Relaxed structures: NiAs

Films of NiAs with (11-20) faces were cut to different thicknesses. Each has the bulk's composition, and bare surfaces. The in-plane lattice was held at the bulk's, and all atoms relaxed.

The (11-20) surface of NiAs (P63/mmc), 3.6 Å film, relaxed in PBE (VASP):
8
Lattice="6.3181 0 0 0 5.0497 0 0 0 14.8237" pbc="T T F"
As 1.579 1.262 6.254
As 4.739 3.787 6.254
Ni 0 0 7.412
Ni 3.159 0 7.412
Ni 0 2.525 7.412
Ni 3.159 2.525 7.412
As 4.739 1.262 8.569
As 1.58 3.787 8.569

The (11-20) surface of NiAs (P63/mmc), 5.5 Å film, relaxed in PBE (VASP):
12
Lattice="6.3181 0 0 0 5.0497 0 0 0 16.6473" pbc="T T F"
As 1.137 1.262 6.489
As 5.181 3.787 6.489
Ni 3.159 0 6.773
Ni 3.159 2.525 6.773
Ni 0 0 8.324
As 4.325 1.262 8.324
Ni 0 2.525 8.324
As 1.993 3.787 8.324
Ni 3.159 0 9.875
Ni 3.159 2.525 9.875
As 1.137 1.262 10.159
As 5.181 3.787 10.159

The (11-20) surface of NiAs (P63/mmc), 7.3 Å film, relaxed in PBE (VASP):
16
Lattice="6.3181 0 0 0 5.0497 0 0 0 18.471" pbc="T T F"
As 1.18 1.262 6.443
As 5.138 3.787 6.443
Ni 3.159 0 6.797
Ni 3.159 2.525 6.797
Ni 0 0 8.198
Ni 0 2.525 8.198
As 4.253 1.262 8.397
As 2.066 3.787 8.397
As 1.093 1.262 10.074
As 5.225 3.787 10.074
Ni 3.159 0 10.273
Ni 3.159 2.525 10.273
Ni 0 0 11.674
Ni 0 2.525 11.674
As 4.339 1.262 12.028
As 1.979 3.787 12.028

The (11-20) surface of NiAs (P63/mmc), 9.1 Å film, relaxed in PBE (VASP):
20
Lattice="6.3181 0 0 0 5.0497 0 0 0 20.2946" pbc="T T F"
As 1.177 1.262 6.473
As 5.141 3.787 6.473
Ni 3.159 0 6.839
Ni 3.159 2.525 6.839
Ni 0 0 8.255
Ni 0 2.525 8.255
As 4.297 1.262 8.379
As 2.022 3.787 8.379
Ni 3.159 0 10.147
As 1.034 1.262 10.147
Ni 3.159 2.525 10.147
As 5.284 3.787 10.147
As 4.297 1.262 11.916
As 2.022 3.787 11.916
Ni 0 0 12.039
Ni 0 2.525 12.039
Ni 3.159 0 13.456
Ni 3.159 2.525 13.456
As 1.177 1.262 13.821
As 5.141 3.787 13.821
